Relaxed structures: PbSnHgSe3

In PbSnHgSe3, every Hg atom was replaced by Be, Mg, Zn or Cd. Each began in the structure of PbSnHgSe3, and the atoms and the lattice relaxed within its symmetry.

PbSnHgSe3 (P21/m), unstable to distortion according to a learned potential, relaxed in PBEsol (GPAW):
{"group": "P2_1/m", "cell": {"a": 8.503, "b": 4.217, "c": 9.506, "beta": 99.29}, "sites": [["Hg", "2e", 0.1121, 0.75, 0.6], ["Pb", "2e", 0.1781, 0.75, 0.2004], ["Se", "2e", 0.095, 0.75, 0.8786], ["Se", "2e", 0.2316, 0.25, 0.4854], ["Se", "2e", 0.4144, 0.25, 0.1548], ["Sn", "2e", 0.3406, 0.25, 0.8627]]}

PbSnHgSe3 (P21/m), unstable to distortion according to a learned potential, relaxed in r2SCAN (VASP):
{"group": "P2_1/m", "cell": {"a": 8.742, "b": 4.265, "c": 9.791, "beta": 94.79}, "sites": [["Hg", "2e", 0.1167, 0.75, 0.5958], ["Pb", "2e", 0.1651, 0.75, 0.1837], ["Se", "2e", 0.1128, 0.75, 0.8733], ["Se", "2e", 0.215, 0.25, 0.4688], ["Se", "2e", 0.3926, 0.25, 0.133], ["Sn", "2e", 0.3477, 0.25, 0.8563]]}

PbSnHgSe3 (P21/m), unstable to distortion according to a learned potential, relaxed in SOGGA (VASP):
{"group": "P2_1/m", "cell": {"a": 8.42, "b": 4.196, "c": 9.414, "beta": 100.13}, "sites": [["Hg", "2e", 0.1103, 0.75, 0.602], ["Pb", "2e", 0.1826, 0.75, 0.2083], ["Se", "2e", 0.0904, 0.75, 0.8806], ["Se", "2e", 0.2368, 0.25, 0.4915], ["Se", "2e", 0.4198, 0.25, 0.1603], ["Sn", "2e", 0.3377, 0.25, 0.864]]}

PbSnBeSe3 (P21/m), relaxed in r2SCAN (VASP):
{"group": "P2_1/m", "cell": {"a": 9.01, "b": 3.953, "c": 9.508, "beta": 93.82}, "sites": [["Be", "2e", 0.4169, 0.75, 0.9255], ["Pb", "2e", 0.1781, 0.25, 0.1727], ["Se", "2e", 0.1257, 0.75, 0.3799], ["Se", "2e", 0.1675, 0.75, 0.8723], ["Se", "2e", 0.4798, 0.75, 0.1566], ["Sn", "2e", 0.1775, 0.25, 0.6598]]}

PbSnBeSe3 (P21/m), relaxed in SOGGA (VASP):
{"group": "P2_1/m", "cell": {"a": 8.781, "b": 3.929, "c": 8.93, "beta": 98.08}, "sites": [["Be", "2e", 0.4099, 0.75, 0.926], ["Pb", "2e", 0.1956, 0.25, 0.1648], ["Se", "2e", 0.1498, 0.75, 0.893], ["Se", "2e", 0.1638, 0.75, 0.4041], ["Se", "2e", 0.4983, 0.25, 0.8277], ["Sn", "2e", 0.1514, 0.25, 0.6508]]}

PbSnMgSe3 (P21/m), relaxed in PBEsol (GPAW):
{"group": "P2_1/m", "cell": {"a": 8.606, "b": 4.199, "c": 9.405, "beta": 98.39}, "sites": [["Mg", "2e", 0.1006, 0.75, 0.5994], ["Pb", "2e", 0.1721, 0.75, 0.1941], ["Se", "2e", 0.1034, 0.75, 0.8736], ["Se", "2e", 0.2038, 0.25, 0.488], ["Se", "2e", 0.4088, 0.25, 0.1553], ["Sn", "2e", 0.3461, 0.25, 0.8605]]}

PbSnMgSe3 (P21/m), relaxed in r2SCAN (VASP):
{"group": "P2_1/m", "cell": {"a": 9.004, "b": 4.213, "c": 9.574, "beta": 93.38}, "sites": [["Mg", "2e", 0.0979, 0.75, 0.5913], ["Pb", "2e", 0.1686, 0.75, 0.1801], ["Se", "2e", 0.1239, 0.75, 0.862], ["Se", "2e", 0.1882, 0.25, 0.4704], ["Se", "2e", 0.3859, 0.25, 0.1295], ["Sn", "2e", 0.3486, 0.25, 0.8467]]}

PbSnMgSe3 (P21/m), relaxed in SOGGA (VASP):
{"group": "P2_1/m", "cell": {"a": 8.532, "b": 4.185, "c": 9.353, "beta": 99.27}, "sites": [["Mg", "2e", 0.1009, 0.75, 0.6017], ["Pb", "2e", 0.1746, 0.75, 0.1993], ["Se", "2e", 0.0998, 0.75, 0.8761], ["Se", "2e", 0.2069, 0.25, 0.4913], ["Se", "2e", 0.4137, 0.25, 0.1603], ["Sn", "2e", 0.3442, 0.25, 0.8628]]}

PbSnZnSe3 (P21/m), relaxed in PBEsol (GPAW):
{"group": "P2_1/m", "cell": {"a": 8.712, "b": 4.091, "c": 9.177, "beta": 99.14}, "sites": [["Pb", "2e", 0.1761, 0.75, 0.1972], ["Se", "2e", 0.1013, 0.75, 0.8669], ["Se", "2e", 0.2003, 0.25, 0.502], ["Se", "2e", 0.411, 0.25, 0.1614], ["Sn", "2e", 0.3421, 0.25, 0.856], ["Zn", "2e", 0.0861, 0.75, 0.5957]]}

PbSnZnSe3 (P21/m), relaxed in r2SCAN (VASP):
{"group": "P2_1/m", "cell": {"a": 9.091, "b": 4.117, "c": 9.359, "beta": 94.88}, "sites": [["Pb", "2e", 0.1741, 0.75, 0.1861], ["Se", "2e", 0.1187, 0.75, 0.8592], ["Se", "2e", 0.1857, 0.25, 0.4858], ["Se", "2e", 0.389, 0.25, 0.1361], ["Sn", "2e", 0.3411, 0.25, 0.844], ["Zn", "2e", 0.085, 0.75, 0.5927]]}

PbSnZnSe3 (P21/m), relaxed in SOGGA (VASP):
{"group": "P2_1/m", "cell": {"a": 8.651, "b": 4.071, "c": 9.117, "beta": 99.49}, "sites": [["Pb", "2e", 0.176, 0.75, 0.2015], ["Se", "2e", 0.0994, 0.75, 0.8685], ["Se", "2e", 0.2027, 0.25, 0.5036], ["Se", "2e", 0.4137, 0.25, 0.1649], ["Sn", "2e", 0.3422, 0.25, 0.8575], ["Zn", "2e", 0.086, 0.75, 0.5966]]}

PbSnCdSe3 (P21/m), unstable to distortion according to a learned potential, relaxed in PBEsol (GPAW) (doubtful: two programs disagree under PBEsol):
{"group": "P2_1/m", "cell": {"a": 8.557, "b": 4.206, "c": 9.504, "beta": 99.14}, "sites": [["Cd", "2e", 0.1015, 0.75, 0.5993], ["Pb", "2e", 0.1771, 0.75, 0.1957], ["Se", "2e", 0.0986, 0.75, 0.877], ["Se", "2e", 0.2218, 0.25, 0.4883], ["Se", "2e", 0.4126, 0.25, 0.1546], ["Sn", "2e", 0.3419, 0.25, 0.8622]]}

PbSnCdSe3 (P21/m), unstable to distortion according to a learned potential, relaxed in r2SCAN (VASP) (doubtful: two programs disagree under PBEsol):
{"group": "P2_1/m", "cell": {"a": 8.885, "b": 4.238, "c": 9.77, "beta": 94.1}, "sites": [["Cd", "2e", 0.1029, 0.75, 0.5951], ["Pb", "2e", 0.17, 0.75, 0.1824], ["Se", "2e", 0.1182, 0.75, 0.8704], ["Se", "2e", 0.2056, 0.25, 0.467], ["Se", "2e", 0.3894, 0.25, 0.1299], ["Sn", "2e", 0.3453, 0.25, 0.8531]]}

PbSnCdSe3 (P21/m), unstable to distortion according to a learned potential, relaxed in SOGGA (VASP):
{"group": "P2_1/m", "cell": {"a": 8.477, "b": 4.191, "c": 9.447, "beta": 99.91}, "sites": [["Cd", "2e", 0.1017, 0.75, 0.6012], ["Pb", "2e", 0.1802, 0.75, 0.2015], ["Se", "2e", 0.0949, 0.75, 0.8794], ["Se", "2e", 0.226, 0.25, 0.4915], ["Se", "2e", 0.4175, 0.25, 0.1593], ["Sn", "2e", 0.3397, 0.25, 0.8641]]}
